Relaxed structures: Y2TaNbSn2

Shear strain was applied to Y2TaNbSn2 between [110] and [001]. The strain is the decrease of the right angle between them, in hundredths of a radian. Only the atoms relaxed in the strained cells.

Y2TaNbSn2 (P-4m2), relaxed in PBEsol:
{"group": "P-4m2", "cell": {"a": 4.154, "c": 8.032}, "sites": [["Nb", "1b", 0.5, 0.5, 0], ["Sn", "2g", 0, 0.5, 0.7459], ["Ta", "1a", 0, 0, 0], ["Y", "2g", 0, 0.5, 0.3476]]}

Y2TaNbSn2 (P-4m2), relaxed in r2SCAN+SOC:
{"group": "P-4m2", "cell": {"a": 4.211, "c": 8.081}, "sites": [["Nb", "1b", 0.5, 0.5, 0], ["Sn", "2g", 0, 0.5, 0.7468], ["Ta", "1a", 0, 0, 0], ["Y", "2g", 0, 0.5, 0.3444]]}

Y2TaNbSn2 (P-4m2), relaxed in HISS:
{"group": "P-4m2", "cell": {"a": 4.203, "c": 8.044}, "sites": [["Nb", "1b", 0.5, 0.5, 0], ["Sn", "2g", 0, 0.5, 0.7485], ["Ta", "1a", 0, 0, 0], ["Y", "2g", 0, 0.5, 0.3428]]}

Y2TaNbSn2 (P-4m2), +1.5% shear strain between [110] and [001], relaxed in r2SCAN:
{"group": "C2", "cell": {"a": 5.956, "b": 5.956, "c": 8.084, "beta": 90.86}, "sites": [["Nb", "2a", 0, 0.4991, 0], ["Sn", "4c", 0.2483, 0.25, 0.7468], ["Ta", "2a", 0, 0.0009, 0], ["Y", "4c", 0.2478, 0.75, 0.6557]]}

Y2TaNbSn2 (P-4m2), +1.5% shear strain between [110] and [001], relaxed in PBEsol:
{"group": "C2", "cell": {"a": 5.875, "b": 5.875, "c": 8.032, "beta": 90.86}, "sites": [["Nb", "2a", 0, 0.4992, 0], ["Sn", "4c", 0.248, 0.25, 0.7459], ["Ta", "2a", 0, 0.0008, 0], ["Y", "4c", 0.2475, 0.75, 0.6524]]}

Y2TaNbSn2 (P-4m2), +1.5% shear strain between [110] and [001], relaxed in r2SCAN+SOC:
{"group": "C2", "cell": {"a": 5.955, "b": 5.955, "c": 8.081, "beta": 90.86}, "sites": [["Nb", "2a", 0, 0.4991, 0], ["Sn", "4c", 0.2483, 0.25, 0.7468], ["Ta", "2a", 0, 0.0009, 0], ["Y", "4c", 0.2478, 0.75, 0.6557]]}

Y2TaNbSn2 (P-4m2), +1.5% shear strain between [110] and [001], relaxed in HSE06:
{"group": "C2", "cell": {"a": 5.952, "b": 5.952, "c": 8.05, "beta": 90.86}, "sites": [["Nb", "2a", 0, 0.4991, 0], ["Sn", "4c", 0.2482, 0.25, 0.7478], ["Ta", "2a", 0, 0.0009, 0], ["Y", "4c", 0.2477, 0.75, 0.657]]}

Y2TaNbSn2 (P-4m2), +1.5% shear strain between [110] and [001], relaxed in HISS:
{"group": "C2", "cell": {"a": 5.946, "b": 5.946, "c": 8.043, "beta": 90.86}, "sites": [["Nb", "2a", 0, 0.4992, 0], ["Sn", "4c", 0.2482, 0.25, 0.7484], ["Ta", "2a", 0, 0.0008, 0], ["Y", "4c", 0.2476, 0.75, 0.6573]]}

Y2TaNbSn2 (P-4m2), +3% shear strain between [110] and [001], relaxed in r2SCAN:
{"group": "C2", "cell": {"a": 5.956, "b": 5.956, "c": 8.085, "beta": 91.72}, "sites": [["Nb", "2a", 0, 0.4981, 0], ["Sn", "4c", 0.2465, 0.25, 0.7467], ["Ta", "2a", 0, 0.0018, 0], ["Y", "4c", 0.2456, 0.75, 0.6557]]}

Y2TaNbSn2 (P-4m2), +3% shear strain between [110] and [001], relaxed in PBEsol:
{"group": "C2", "cell": {"a": 5.876, "b": 5.875, "c": 8.033, "beta": 91.72}, "sites": [["Nb", "2a", 0, 0.4984, 0], ["Sn", "4c", 0.246, 0.25, 0.7458], ["Ta", "2a", 0, 0.0016, 0], ["Y", "4c", 0.245, 0.75, 0.6525]]}

Y2TaNbSn2 (P-4m2), +3% shear strain between [110] and [001], relaxed in r2SCAN+SOC:
{"group": "C2", "cell": {"a": 5.956, "b": 5.955, "c": 8.082, "beta": 91.72}, "sites": [["Nb", "2a", 0, 0.4981, 0], ["Sn", "4c", 0.2465, 0.25, 0.7467], ["Ta", "2a", 0, 0.0017, 0], ["Y", "4c", 0.2455, 0.75, 0.6557]]}

Y2TaNbSn2 (P-4m2), +3% shear strain between [110] and [001], relaxed in HSE06:
{"group": "C2", "cell": {"a": 5.953, "b": 5.952, "c": 8.051, "beta": 91.72}, "sites": [["Nb", "2a", 0, 0.4982, 0], ["Sn", "4c", 0.2464, 0.25, 0.7477], ["Ta", "2a", 0, 0.0017, 0], ["Y", "4c", 0.2453, 0.75, 0.657]]}

Y2TaNbSn2 (P-4m2), +3% shear strain between [110] and [001], relaxed in HISS:
{"group": "C2", "cell": {"a": 5.946, "b": 5.946, "c": 8.043, "beta": 91.72}, "sites": [["Nb", "2a", 0, 0.4983, 0], ["Sn", "4c", 0.2463, 0.25, 0.7483], ["Ta", "2a", 0, 0.0016, 0], ["Y", "4c", 0.2453, 0.7501, 0.6573]]}

Y2TaNbSn2 (P-4m2), +4.5% shear strain between [110] and [001], relaxed in r2SCAN:
{"group": "C2", "cell": {"a": 5.957, "b": 5.956, "c": 8.086, "beta": 92.58}, "sites": [["Nb", "2a", 0, 0.4972, 0], ["Sn", "4c", 0.2448, 0.2501, 0.7465], ["Ta", "2a", 0, 0.0026, 0], ["Y", "4c", 0.2433, 0.75, 0.6559]]}

Y2TaNbSn2 (P-4m2), +4.5% shear strain between [110] and [001], relaxed in PBEsol:
{"group": "C2", "cell": {"a": 5.876, "b": 5.875, "c": 8.034, "beta": 92.58}, "sites": [["Nb", "2a", 0, 0.4976, 0], ["Sn", "4c", 0.244, 0.25, 0.7456], ["Ta", "2a", 0, 0.0024, 0], ["Y", "4c", 0.2424, 0.75, 0.6527]]}

Y2TaNbSn2 (P-4m2), +4.5% shear strain between [110] and [001], relaxed in r2SCAN+SOC:
{"group": "C2", "cell": {"a": 5.956, "b": 5.955, "c": 8.083, "beta": 92.58}, "sites": [["Nb", "2a", 0, 0.4972, 0], ["Sn", "4c", 0.2447, 0.2501, 0.7466], ["Ta", "2a", 0, 0.0026, 0], ["Y", "4c", 0.2432, 0.75, 0.6559]]}

Y2TaNbSn2 (P-4m2), +4.5% shear strain between [110] and [001], relaxed in HSE06:
{"group": "C2", "cell": {"a": 5.954, "b": 5.952, "c": 8.052, "beta": 92.58}, "sites": [["Nb", "2a", 0, 0.4973, 0], ["Sn", "4c", 0.2445, 0.25, 0.7475], ["Ta", "2a", 0, 0.0026, 0], ["Y", "4c", 0.243, 0.7501, 0.6571]]}

Y2TaNbSn2 (P-4m2), +4.5% shear strain between [110] and [001], relaxed in HISS:
{"group": "C2", "cell": {"a": 5.947, "b": 5.946, "c": 8.044, "beta": 92.58}, "sites": [["Nb", "2a", 0, 0.4975, 0], ["Sn", "4c", 0.2444, 0.25, 0.7481], ["Ta", "2a", 0, 0.0023, 0], ["Y", "4c", 0.2429, 0.7501, 0.6575]]}
